Magnetic moments of LuTeVO6 (P-31c)

The starting structure is that of HoCrTeO6 (P-31c), with Cr replaced by V, and Ho replaced by Lu. With the Lu_3 pseudopotential, Lu's bonds to O and F come out up to about 1% shorter than in all-electron runs with the same functional, and volumes up to 4% smaller.

Method
VASP relaxed the atoms and the lattice in PBE+U, with PBE PAW potentials (O, V_pv, Te, Lu_3), a 520 eV cutoff, Gaussian smearing of 0.05 eV, U = 3.25 eV on V d and 5×5×3 k-points along the computed cell's own vectors. r2SCAN was run once at that geometry, with no U, from the same starting spins. The spins are collinear and spin–orbit coupling is left out, so no moment has an orbital part. An atom's moment is the part within a sphere round it, so the atoms' moments needn't add up to the cell's.

Computing times, on virtual CPUs of a shared Intel Xeon server
Method | k-points | Work | Runs | Total CPU time
PBE+U (VASP) | 5×5×3 | 1 cell of 18 atoms, relaxed | 6 | 70 min
r2SCAN (VASP) | 5×5×3 | 1 cell of 18 atoms, fixed geometry | 1 | 32 min
A total includes any relaxation, mostly from another method's geometry, and further runs for band edges, spin states, other properties or references, whose cells and meshes can differ.

The PBE+U formation energy is against the pure elements, each relaxed by the same method but with no U on V. It includes the fitted corrections of Wang et al. (2021) that the Materials Project uses: −0.687 eV for each O and −1.700 eV for each V. In a test on known compounds, such values lay typically 0.05 eV per atom from measured enthalpies, and over 0.18 in one case of ten. It doesn't show whether the crystal is stable against other compounds.

Structure
The crystal is trigonal, P-31c (No. 163), with a = 5.285 Å, c = 9.365 Å. These and the sites are of the conventional cell, and the computed one has 18 atoms.

Element | Site | Position | Spin moment in PBE+U (μB) | Spin moment in r2SCAN (μB)
O | 12i | 0.0283, 0.3635, 0.3634 | 0.00 | 0.00
V | 2c | 1/3, 2/3, 1/4 | 0.00 | 0.00
Te | 2d | 2/3, 1/3, 1/4 | 0.00 | 0.00
Lu | 2b | 0, 0, 0 | 0.00 | 0.00

Results
Property | Method and value
Net spin moment of the 18-atom cell | PBE+U gives 0.00 μB, r2SCAN gives 0.00 μB
Formation energy | PBE+U gives −2.492 eV/atom
Volume | PBE+U gives 12.58 Å³ per atom

In PBE+U the state given has no atom with a moment of 0.1 μB or more, and a gap at the computed k-points. Its spins started with sizes of 3 μB on V. The crystal was first relaxed from a start with parallel spins, and one other pattern of signs was then tried at that geometry. That ended with much the same moments as the first. An order that wasn't tried may lie lower. The relaxation kept the symmetry of the atoms and their starting spins. Any distortions of under 0.02 Å were then averaged out.